Relaxed structures: Pt8Ag

In Pt8Ag, a fraction x of the Pt atoms was replaced by Pd. Every composition used one cell of 9 atoms with 8 of these sites, and the atoms and the lattice relaxed.

Pt8Ag (I4/mmm), relaxed in BEEF-vdW (VASP):
{"group": "I4/mmm", "cell": {"a": 8.5, "c": 4.017}, "sites": [["Ag", "2a", 0, 0, 0], ["Pt", "8h", 0.1671, 0.1671, 0.5], ["Pt", "8i", 0, 0.3332, 0]]}

Pt8Ag (I4/mmm), relaxed in HSE12s (our DFT code):
{"group": "I4/mmm", "cell": {"a": 8.347, "c": 3.935}, "sites": [["Ag", "2a", 0, 0, 0], ["Pt", "8h", 0.1661, 0.1661, 0.5], ["Pt", "8i", 0, 0.3327, 0]]}

Pd3Pt5Ag (Imm2), relaxed in PBEsol (our DFT code):
{"group": "Imm2", "cell": {"a": 3.919, "b": 8.298, "c": 8.288}, "sites": [["Ag", "2a", 0, 0, 0.0015], ["Pd", "2a", 0, 0, 0.6684], ["Pd", "4d", 0, 0.3328, 0.6664], ["Pt", "2a", 0, 0, 0.3358], ["Pt", "4d", 0, 0.3321, 0.3319], ["Pt", "4d", 0, 0.3338, 0.9989]]}

Pd3Pt5Ag (Imm2), relaxed in HSE12s (our DFT code):
{"group": "Imm2", "cell": {"a": 3.893, "b": 8.366, "c": 8.373}, "sites": [["Ag", "2a", 0, 0, 0.002], ["Pd", "2a", 0, 0, 0.6693], ["Pd", "4d", 0, 0.3329, 0.6652], ["Pt", "2a", 0, 0, 0.3364], ["Pt", "4d", 0, 0.3325, 0.3323], ["Pt", "4d", 0, 0.3335, 0.9986]]}

Pd4Pt4Ag (I4/mmm), relaxed in PBEsol (our DFT code):
{"group": "I4/mmm", "cell": {"a": 8.319, "c": 3.881}, "sites": [["Ag", "2a", 0, 0, 0], ["Pd", "8h", 0.1674, 0.1674, 0.5], ["Pt", "8i", 0, 0.3345, 0]]}

Pd4Pt4Ag (I4/mmm), relaxed in BEEF-vdW (VASP):
{"group": "I4/mmm", "cell": {"a": 8.55, "c": 3.95}, "sites": [["Ag", "2a", 0, 0, 0], ["Pd", "8h", 0.1676, 0.1676, 0.5], ["Pt", "8i", 0, 0.3353, 0]]}

Pd4Pt4Ag (I4/mmm), relaxed in HSE06 (our DFT code):
{"group": "I4/mmm", "cell": {"a": 8.519, "c": 3.776}, "sites": [["Ag", "2a", 0, 0, 0], ["Pd", "8h", 0.1673, 0.1673, 0.5], ["Pt", "8i", 0, 0.3348, 0]]}

Pd4Pt4Ag (I4/mmm), relaxed in HSE12s (our DFT code):
{"group": "I4/mmm", "cell": {"a": 8.539, "c": 3.748}, "sites": [["Ag", "2a", 0, 0, 0], ["Pd", "8h", 0.1674, 0.1674, 0.5], ["Pt", "8i", 0, 0.3347, 0]]}

Pd6Pt2Ag (Immm), relaxed in PBEsol (our DFT code):
{"group": "Immm", "cell": {"a": 3.894, "b": 8.253, "c": 8.308}, "sites": [["Ag", "2a", 0, 0, 0], ["Pd", "4g", 0, 0.3344, 0], ["Pd", "8l", 0, 0.3329, 0.3319], ["Pt", "4i", 0, 0, 0.3348]]}

Pd6Pt2Ag (Immm), relaxed in HSE12s (our DFT code):
{"group": "Immm", "cell": {"a": 3.757, "b": 8.495, "c": 8.555}, "sites": [["Ag", "2a", 0, 0, 0], ["Pd", "4g", 0, 0.3344, 0], ["Pd", "8l", 0, 0.334, 0.3305], ["Pt", "4i", 0, 0, 0.3332]]}

Pd8Ag (I4/mmm), relaxed in BEEF-vdW (VASP):
{"group": "I4/mmm", "cell": {"a": 8.489, "c": 4.006}, "sites": [["Ag", "2a", 0, 0, 0], ["Pd", "8h", 0.1675, 0.1675, 0.5], ["Pd", "8i", 0, 0.3342, 0]]}

Pd8Ag (I4/mmm), relaxed in HSE06 (our DFT code):
{"group": "I4/mmm", "cell": {"a": 8.33, "c": 3.94}, "sites": [["Ag", "2a", 0, 0, 0], ["Pd", "8h", 0.167, 0.167, 0.5], ["Pd", "8i", 0, 0.3341, 0]]}

Pd8Ag (I4/mmm), relaxed in HSE12s (our DFT code):
{"group": "I4/mmm", "cell": {"a": 8.513, "c": 3.776}, "sites": [["Ag", "2a", 0, 0, 0], ["Pd", "8h", 0.1674, 0.1674, 0.5], ["Pd", "8i", 0, 0.3322, 0]]}
